Relaxed structures: Y7LuC3N

Hydrostatic pressure was applied to Y7LuC3N. The atoms and the lattice relaxed at each pressure.

Y7LuC3N (R3m), relaxed in BEEF-vdW (VASP):
{"group": "R3m", "cell": {"a": 7.143, "c": 17.978}, "sites": [["C", "9b", 0.1678, 0.3356, 0.834], ["Lu", "3a", 0, 0, 0.2402], ["N", "3a", 0, 0, 0.4998], ["Y", "3a", 0, 0, 0.758], ["Y", "9b", 0.0014, 0.5007, 0.242], ["Y", "9b", 0.1673, 0.3345, 0.0914]]}

Y7LuC3N (R3m), relaxed in r2SCAN+SOC (our DFT code):
{"group": "R3m", "cell": {"a": 7.146, "c": 18.047}, "sites": [["C", "9b", 0.1683, 0.3365, 0.8342], ["Lu", "3a", 0, 0, 0.2387], ["N", "3a", 0, 0, 0.4998], ["Y", "3a", 0, 0, 0.7589], ["Y", "9b", 0.0021, 0.501, 0.2416], ["Y", "9b", 0.1675, 0.335, 0.0918]]}

Y7LuC3N (R3m), at 1.5 GPa, relaxed in r2SCAN (our DFT code):
{"group": "R3m", "cell": {"a": 7.108, "c": 17.892}, "sites": [["C", "9b", 0.1682, 0.3364, 0.8341], ["Lu", "3a", 0, 0, 0.2395], ["N", "3a", 0, 0, 0.4998], ["Y", "3a", 0, 0, 0.7583], ["Y", "9b", 0.0021, 0.501, 0.2421], ["Y", "9b", 0.1676, 0.3351, 0.0912]]}

Y7LuC3N (R3m), at 1.5 GPa, relaxed in PBEsol (our DFT code):
{"group": "R3m", "cell": {"a": 7.004, "c": 17.76}, "sites": [["C", "9b", 0.0029, 0.5015, 0.4992], ["Lu", "3a", 0, 0, 0.7604], ["N", "3a", 0, 0, 0.5001], ["Y", "3a", 0, 0, 0.2418], ["Y", "9b", 0.0024, 0.5012, 0.242], ["Y", "9b", 0.1679, 0.3357, 0.0914]]}

Y7LuC3N (R3m), at 1.5 GPa, relaxed in BEEF-vdW (VASP):
{"group": "R3m", "cell": {"a": 7.101, "c": 17.815}, "sites": [["C", "9b", 0.1678, 0.3356, 0.834], ["Lu", "3a", 0, 0, 0.2407], ["N", "3a", 0, 0, 0.4999], ["Y", "3a", 0, 0, 0.7575], ["Y", "9b", 0.0014, 0.5007, 0.2426], ["Y", "9b", 0.1674, 0.3347, 0.0908]]}

Y7LuC3N (R3m), at 1.5 GPa, relaxed in r2SCAN+SOC (our DFT code):
{"group": "R3m", "cell": {"a": 7.106, "c": 17.891}, "sites": [["C", "9b", 0.1683, 0.3365, 0.8342], ["Lu", "3a", 0, 0, 0.2393], ["N", "3a", 0, 0, 0.4998], ["Y", "3a", 0, 0, 0.7584], ["Y", "9b", 0.0021, 0.5011, 0.2421], ["Y", "9b", 0.1676, 0.3352, 0.0912]]}

Y7LuC3N (R3m), at 1.5 GPa, relaxed in HSE06 (our DFT code):
{"group": "R3m", "cell": {"a": 7.113, "c": 17.832}, "sites": [["C", "9b", 0.1676, 0.3352, 0.8338], ["Lu", "3a", 0, 0, 0.2406], ["N", "3a", 0, 0, 0.4999], ["Y", "3a", 0, 0, 0.7579], ["Y", "9b", 0.0013, 0.5007, 0.2421], ["Y", "9b", 0.1673, 0.3346, 0.0914]]}

Y7LuC3N (R3m), at 3 GPa, relaxed in r2SCAN (our DFT code):
{"group": "R3m", "cell": {"a": 7.07, "c": 17.753}, "sites": [["C", "9b", 0.1682, 0.3364, 0.8341], ["Lu", "3a", 0, 0, 0.24], ["N", "3a", 0, 0, 0.4998], ["Y", "3a", 0, 0, 0.7579], ["Y", "9b", 0.0021, 0.5011, 0.2426], ["Y", "9b", 0.1676, 0.3353, 0.0907]]}

Y7LuC3N (R3m), at 3 GPa, relaxed in PBEsol (our DFT code):
{"group": "R3m", "cell": {"a": 6.966, "c": 17.611}, "sites": [["C", "9b", 0.1681, 0.3363, 0.8342], ["Lu", "3a", 0, 0, 0.2402], ["N", "3a", 0, 0, 0.4999], ["Y", "3a", 0, 0, 0.7577], ["Y", "9b", 0.0025, 0.5012, 0.2425], ["Y", "9b", 0.1679, 0.3358, 0.0908]]}

Y7LuC3N (R3m), at 3 GPa, relaxed in BEEF-vdW (VASP):
{"group": "R3m", "cell": {"a": 7.062, "c": 17.668}, "sites": [["C", "9b", 0.1678, 0.3356, 0.834], ["Lu", "3a", 0, 0, 0.2413], ["N", "3a", 0, 0, 0.4999], ["Y", "3a", 0, 0, 0.757], ["Y", "9b", 0.0015, 0.5008, 0.2431], ["Y", "9b", 0.1674, 0.3349, 0.0902]]}

Y7LuC3N (R3m), at 3 GPa, relaxed in r2SCAN+SOC (our DFT code):
{"group": "R3m", "cell": {"a": 7.068, "c": 17.751}, "sites": [["C", "9b", 0.1683, 0.3365, 0.8342], ["Lu", "3a", 0, 0, 0.2398], ["N", "3a", 0, 0, 0.4998], ["Y", "3a", 0, 0, 0.758], ["Y", "9b", 0.0022, 0.5011, 0.2426], ["Y", "9b", 0.1677, 0.3353, 0.0907]]}

Y7LuC3N (R3m), at 3 GPa, relaxed in HSE06 (our DFT code):
{"group": "R3m", "cell": {"a": 7.076, "c": 17.695}, "sites": [["C", "9b", 0.0019, 0.5009, 0.4996], ["Lu", "3a", 0, 0, 0.7589], ["N", "3a", 0, 0, 0.5001], ["Y", "3a", 0, 0, 0.2425], ["Y", "9b", 0.0014, 0.5007, 0.2425], ["Y", "9b", 0.1674, 0.3347, 0.0908]]}

Y7LuC3N (R3m), at 4.5 GPa, relaxed in r2SCAN (our DFT code):
{"group": "R3m", "cell": {"a": 7.034, "c": 17.626}, "sites": [["C", "9b", 0.003, 0.5015, 0.4992], ["Lu", "3a", 0, 0, 0.7595], ["N", "3a", 0, 0, 0.5002], ["Y", "3a", 0, 0, 0.2425], ["Y", "9b", 0.0021, 0.501, 0.2431], ["Y", "9b", 0.1678, 0.3355, 0.0903]]}

Y7LuC3N (R3m), at 4.5 GPa, relaxed in PBEsol (our DFT code):
{"group": "R3m", "cell": {"a": 6.931, "c": 17.475}, "sites": [["C", "9b", 0.1682, 0.3363, 0.8342], ["Lu", "3a", 0, 0, 0.2407], ["N", "3a", 0, 0, 0.4999], ["Y", "3a", 0, 0, 0.7572], ["Y", "9b", 0.0025, 0.5013, 0.243], ["Y", "9b", 0.168, 0.336, 0.0903]]}

Y7LuC3N (R3m), at 4.5 GPa, relaxed in BEEF-vdW (VASP):
{"group": "R3m", "cell": {"a": 7.025, "c": 17.536}, "sites": [["C", "9b", 0.0023, 0.5011, 0.4994], ["Lu", "3a", 0, 0, 0.7582], ["N", "3a", 0, 0, 0.5001], ["Y", "3a", 0, 0, 0.2434], ["Y", "9b", 0.0016, 0.5008, 0.2436], ["Y", "9b", 0.1674, 0.3349, 0.0898]]}

Y7LuC3N (R3m), at 4.5 GPa, relaxed in r2SCAN+SOC (our DFT code):
{"group": "R3m", "cell": {"a": 7.031, "c": 17.624}, "sites": [["C", "9b", 0.1683, 0.3365, 0.8342], ["Lu", "3a", 0, 0, 0.2403], ["N", "3a", 0, 0, 0.4998], ["Y", "3a", 0, 0, 0.7576], ["Y", "9b", 0.0022, 0.5011, 0.243], ["Y", "9b", 0.1677, 0.3354, 0.0902]]}

Y7LuC3N (R3m), at 4.5 GPa, relaxed in HSE06 (our DFT code):
{"group": "R3m", "cell": {"a": 7.041, "c": 17.571}, "sites": [["C", "9b", 0.0018, 0.5009, 0.4996], ["Lu", "3a", 0, 0, 0.7585], ["N", "3a", 0, 0, 0.5001], ["Y", "3a", 0, 0, 0.2429], ["Y", "9b", 0.0015, 0.5008, 0.2429], ["Y", "9b", 0.1674, 0.3348, 0.0904]]}
